Relaxed structures: CsCu2I3

In CsCu2I3, one I atom in 12 (5-fold site) was replaced by Se or Te. All runs used one cell of 24 atoms, in which the atoms and the lattice relaxed.

Se substituting for I (5-fold site) in CsCu2I3 (Cmcm), 1 in 12, spin-polarized, relaxed in PBE:
24
Lattice="-8.9564 -0.0444 -5.972 8.8367 -0.0178 -5.7782 2.1213 -8.8118 -5.9011" pbc="T T T"
Cu 2.991 -7.544 -14.647
I 5.237 -7.555 -13.268
I -3.668 -7.339 -13.151
I -0.736 -3.611 -13.094
I 0.918 -7.928 -13.022
Cu 3.174 -7.582 -11.604
Cu -5.684 -7.402 -11.518
Cs 7.268 -5.635 -10.388
I 2.977 -5.268 -10.322
Cs -1.156 -6.177 -10.19
I -6.402 -5.315 -10.178
I 0.961 -1 -10.23
Cu -1.38 -2.056 -9.262
Cu 3.368 -7.47 -8.991
Se -0.662 -3.502 -7.642
I 1.089 -7.775 -7.355
Cs -5.506 -2.592 -7.402
Cs 3.144 -2.796 -7.266
Cu -1.493 -1.661 -6.577
Cu 7.715 -1.333 -5.894
I 5.515 -1.093 -4.479
I -2.969 -1.578 -4.422
I 1.247 -1.023 -4.25
Cu -0.951 -1.332 -2.715

Te substituting for I (5-fold site) in CsCu2I3 (Cmcm), 1 in 12, spin-polarized, relaxed in PBE:
24
Lattice="-8.8717 0.0134 -5.7617 8.8717 -0.0134 -5.7617 2.1983 -9.0838 -5.7617" pbc="T T T"
Cu 3.17 -7.622 -14.307
I 0.944 -8.091 -12.964
I 5.434 -7.687 -12.964
Cu 3.17 -7.622 -11.621
Cu -5.498 -7.629 -11.2
I 2.903 -5.414 -10.174
Cs -1.09 -6.289 -10.104
Cs 7.781 -6.302 -10.062
I -5.969 -5.401 -9.992
I 1.12 -0.931 -10.021
Cu 3.373 -7.642 -8.966
Cu -1.148 -1.91 -8.985
I 1.193 -8.05 -7.202
I 5.331 -7.685 -7.202
Te -0.857 -3.588 -7.202
I 8.332 -3.569 -7.202
Cs 3.248 -2.858 -7.202
Cs -5.243 -2.676 -7.202
Cu 7.827 -1.366 -5.893
Cu -1.148 -1.91 -5.42
I 5.587 -1.252 -4.525
I 1.12 -0.931 -4.383
I -3.285 -1.238 -4.118
Cu -1.045 -1.353 -2.75
